Hexagonal Pt6GeGaSi from first principles

Pt6GeGaSi was modelled from Pt6GeSi2 (P-6; itself made from Pt2Si by substitution) by replacing 50% of the Si by Ga in an ordered pattern.

The geometry is from r2SCAN (VASP, 500 eV cutoff) under symmetry constraints. Values from the machine-learned potential PET-MAD-S 1.6 follow a separate relaxation.

Computing times, on virtual CPUs of a shared Intel Xeon server
Method | k-points | One run
r2SCAN (VASP) | 6×6×10 | not given
r2SCAN (GPAW) | 6×6×10 | 2 min on 8 CPUs
SCAN (VASP) | 6×6×10 | not given
PET-MAD-S 1.6 | n/a | under 1 s on 1 CPU
One run is the wall time to compute the 9-atom cell from scratch, at fixed geometry with those k-points, plus any analysis of its bands, orbitals and charges, which differs between methods.

The density of states is a broadened average over interpolated bands, and can be 20% or more from the value at the Fermi level itself.

Method | Formation energy (eV/atom) | Volume per atom (Å³) | Bulk modulus (GPa) | Density of states within 0.4 eV of E_F (states/eV per atom)
r2SCAN | −0.519 | 15.10 | n/a | 0.34
PET-MAD-S 1.6 | −0.528 | 15.09 | 184 | n/a

It has no band gap in r2SCAN, and the states at the Fermi level are mainly Pt d.

At 0 K, PET-MAD-S 1.6 finds a vibration that is very soft or unstable.

data_Pt6GeGaSi
_symmetry_space_group_name_H-M 'P-6'
_symmetry_Int_Tables_number 174
_cell_length_a 6.593
_cell_length_b 6.593
_cell_length_c 3.61
_cell_angle_alpha 90
_cell_angle_beta 90
_cell_angle_gamma 120
loop_
_atom_site_label
_atom_site_fract_x
_atom_site_fract_y
_atom_site_fract_z
Ga1 0.3333 0.6667 0
Si1 0 0 0.5
Ge1 0.6667 0.3333 0
Pt1 0.0075 0.6206 0.5
Pt2 0.2664 0.0072 0